Y4RuIr2 (R-3m)

The starting structure is a calculated one from the Alexandria database (agm006003870).

How was it computed?
Our DFT code relaxed the cell in r2SCAN, with our DFT code's soft PAW datasets, plane waves to 500 eV, Gaussian smearing of 0.1 eV. That geometry also served for the hybrid HSEsol (our DFT code). A copy was also relaxed with PBEsol (our DFT code) and the machine-learned potential PET-OMAD-S.

Computing times, on virtual CPUs of a shared AMD EPYC server
Method | k-points | One run
r2SCAN (our DFT code) | 9×9×9 | 97 s on 1 CPU
r2SCAN (VASP) | 9×9×9 | not given
PBEsol (our DFT code) | 9×9×9 | 51 s on 1 CPU
r2SCAN+D3(BJ) (our DFT code) | 9×9×9 | 54 s on 1 CPU
OFR2 (VASP) | 9×9×9 | not given
HSE06 (our DFT code) | 9×9×9 | 2.7 min on 16 CPUs
HSEsol (our DFT code) | 9×9×9 | 2.5 min on 16 CPUs
PET-OMAD-S | n/a | under 1 s on 1 CPU
PBEsol+DMFT (w2dynamics) | 8×8×8 | not given
One run is the wall time to compute the 7-atom cell from scratch, at fixed geometry with those k-points, plus any analysis of its bands, orbitals and charges, which differs between methods. DMFT's k-points and times are for primitive cells, which can have fewer atoms, and one run covers its bands and all the iterations of its loop.

HSEsol tends to make a metal's bands too wide and its moments too large, so a GGA is often nearer to measurement. HSEsol is HSE06's screened hybrid on PBEsol in place of PBE. The density of states is a broadened average over interpolated bands, and can be 20% or more from the value at the Fermi level itself.

Where are the atoms?
The crystal is trigonal, R-3m (No. 166, hexagonal axes), with a = 4.804 Å, c = 23.463 Å. Its sites are Y 6c (0, 0, 0.1250), 6c (0, 0, 0.3756); Ru 3a (0, 0, 0); Ir 6c (0, 0, 0.2504).

What is known of its stability?
At 0 K, PBEsol finds no imaginary vibration at the zone centre.

What does the calculation predict?
Property | r2SCAN | PBEsol | PET-OMAD-S | HSEsol
Formation energy (eV/atom) | −0.712 | −0.595 | −0.599 | n/a
Volume per atom (Å³) | 22.33 | 21.69 | 21.72 | n/a
Bulk modulus (GPa) | n/a | 108 | 102 | n/a
Density of states at E_F (states/eV per atom) | 0.47 | 0.48 | n/a | 0.40
Shear modulus (GPa) | n/a | 40 | 38 | n/a
Debye temperature from elasticity (K) | n/a | 249 | 243 | n/a
Highest phonon at Γ (cm⁻¹) | n/a | 189 | 186 | n/a

It has no band gap in r2SCAN. It has none in HSE06 or HSEsol either. Dynamical mean-field theory (PBEsol+DMFT in w2dynamics; U = 4.7 eV and J = 0.62 eV on Ru d) describes the paramagnet at 600 K. Such results depend on U and J. The paramagnet is a Fermi liquid. It has a mass enhancement of 1.0 and no large unscreened d moment.